Relaxed structures: TiRuO4

Biaxial strain was applied to TiRuO4 in the (100) plane. Positive strain is tensile. Indices refer to the conventional cell of the ordered crystal (Cmmm). On the tetragonal axes of the simpler crystal in which Ti and Ru aren't told apart, (100) is of the type {110}. The atoms and the rest of the lattice relaxed, so that the only stress is the imposed one.

TiRuO4 (Cmmm), -3% biaxial strain in the (100) plane, spin-polarized, relaxed in PBE:
{"group": "Cmmm", "cell": {"a": 6.462, "b": 6.614, "c": 2.879}, "sites": [["O", "4h", 0.2014, 0, 0.5], ["O", "4i", 0, 0.3026, 0], ["Ru", "2a", 0, 0, 0], ["Ti", "2c", 0, 0.5, 0.5]]}

TiRuO4 (Cmmm), -1.5% biaxial strain in the (100) plane, spin-polarized, relaxed in PBE:
{"group": "Cmmm", "cell": {"a": 6.562, "b": 6.58, "c": 2.924}, "sites": [["O", "4h", 0.2, 0, 0.5], ["O", "4i", 0, 0.3041, 0], ["Ru", "2a", 0, 0, 0], ["Ti", "2c", 0, 0.5, 0.5]]}

TiRuO4 (Cmmm), +1.5% biaxial strain in the (100) plane, spin-polarized, relaxed in PBE:
{"group": "Cmmm", "cell": {"a": 6.514, "b": 6.762, "c": 3.013}, "sites": [["O", "4g", 0.1931, 0.5, 0], ["O", "4j", 0, 0.1968, 0.5], ["Ru", "2a", 0, 0, 0], ["Ti", "2c", 0, 0.5, 0.5]]}

TiRuO4 (Cmmm), +3% biaxial strain in the (100) plane, spin-polarized, relaxed in PBE:
{"group": "Cmmm", "cell": {"a": 6.482, "b": 6.862, "c": 3.057}, "sites": [["O", "4g", 0.1918, 0.5, 0], ["O", "4j", 0, 0.195, 0.5], ["Ru", "2a", 0, 0, 0], ["Ti", "2c", 0, 0.5, 0.5]]}

TiRuO4 (Cmmm), +3% biaxial strain in the (100) plane, other dimensions held, spin-polarized, relaxed in PBE:
{"group": "Cmmm", "cell": {"a": 6.547, "b": 6.862, "c": 3.057}, "sites": [["O", "4g", 0.1917, 0.5, 0], ["O", "4j", 0, 0.1945, 0.5], ["Ru", "2a", 0, 0, 0], ["Ti", "2c", 0, 0.5, 0.5]]}
